Relaxed structures: Zr4FeCo

Superlattices of Zr4FeCo and Zr4NiCo were built with (001) interfaces. Each has n planes of Fe and then n of Ni, and n was varied. Each stands free: its atoms and lattice relaxed, so the two kinds of layer share one in-plane lattice. The two pure crystals are given unstrained, in the same structure.

Zr8FeNiCo2 (P422), 1 + 1 superlattice, relaxed in PBEsol (VASP):
{"group": "P422", "cell": {"a": 6.277, "c": 5.393}, "sites": [["Co", "1b", 0, 0, 0.5], ["Co", "1c", 0.5, 0.5, 0], ["Fe", "1d", 0.5, 0.5, 0.5], ["Ni", "1a", 0, 0, 0], ["Zr", "8p", 0.1725, 0.3337, 0.2518]]}

Zr8FeNiCo2 (P4212), 2 + 2 superlattice, relaxed in PBEsol (VASP):
{"group": "P42_12", "cell": {"a": 6.278, "c": 10.78}, "sites": [["Co", "2c", 0, 0.5, 0.3695], ["Co", "2c", 0, 0.5, 0.8814], ["Fe", "2c", 0, 0.5, 0.6238], ["Ni", "2c", 0, 0.5, 0.1255], ["Zr", "4e", 0.1662, 0.1662, 0], ["Zr", "4f", 0.1735, 0.1735, 0.5], ["Zr", "8g", 0.1666, 0.8272, 0.7509]]}
